CaIr2In2 (P21/m)

CaIr2In2 was built from SrIr2In2 (I4/mmm) by replacing Sr by Ca, then relaxing it anew from a structure of space group P21/m.

How was it computed?
GPAW relaxed the cell in PBEsol, with GPAW's PBE PAW data sets, plane waves to 550 eV, Gaussian smearing of 0.1 eV. A copy was also relaxed with the machine-learned potential MACE-MPA-0, r2SCAN (VASP) and rMS-RPBEl (VASP).

Computing times, on virtual CPUs of a shared Intel Xeon server
Method | k-points | One run
PBEsol (GPAW) | 7×7×3 | 98 s on 8 CPUs
r2SCAN (VASP) | 7×7×3 | not given
rMS-RPBEl (VASP) | 7×7×3 | not given
MACE-MPA-0 | n/a | under 1 s on 1 CPU
One run is the wall time to compute the 10-atom cell from scratch, at fixed geometry with those k-points, plus any analysis of its bands, orbitals and charges, which differs between methods.

rMS-RPBEl is a regularised meta-GGA “made simple”, meant for molecules on metals. The density of states is a broadened average over interpolated bands, and can be 20% or more from the value at the Fermi level itself.

Where are the atoms?
The crystal is monoclinic (P21/m). Its primitive cell in extended XYZ format, in Å:
10
Lattice="4.5734 0 -0.0151 0 4.3073 0 -1.1167 0 10.9323" pbc="T T T"
Ca 0.607 3.23 2.731
Ca 2.849 1.077 8.187
In 0.575 3.23 9.545
In 2.882 1.077 1.372
In 2.874 3.23 5.524
In 0.583 1.077 5.393
Ir 0.591 3.23 6.943
Ir 2.866 1.077 3.974
Ir 2.82 3.23 10.907
Ir 0.637 1.077 0.01

What is known of its stability?
At 0 K, MACE-MPA-0 finds no imaginary vibration in a supercell of 80 atoms. In PBEsol another structure, of space group I4/mmm, lies 45 meV/atom lower.

What does the calculation predict?
Formation energy (eV/atom): PBEsol gives −0.208, MACE-MPA-0 gives −0.270, r2SCAN gives −0.357, rMS-RPBEl gives −0.188
Volume per atom (Å³): PBEsol gives 21.53, MACE-MPA-0 gives 22.64, r2SCAN gives 22.11, rMS-RPBEl gives 22.18
Bulk modulus (GPa): MACE-MPA-0 gives 82
Density of states at E_F (states/eV per atom): PBEsol gives 0.48, r2SCAN gives 0.48, rMS-RPBEl gives 0.52

It has no band gap in PBEsol.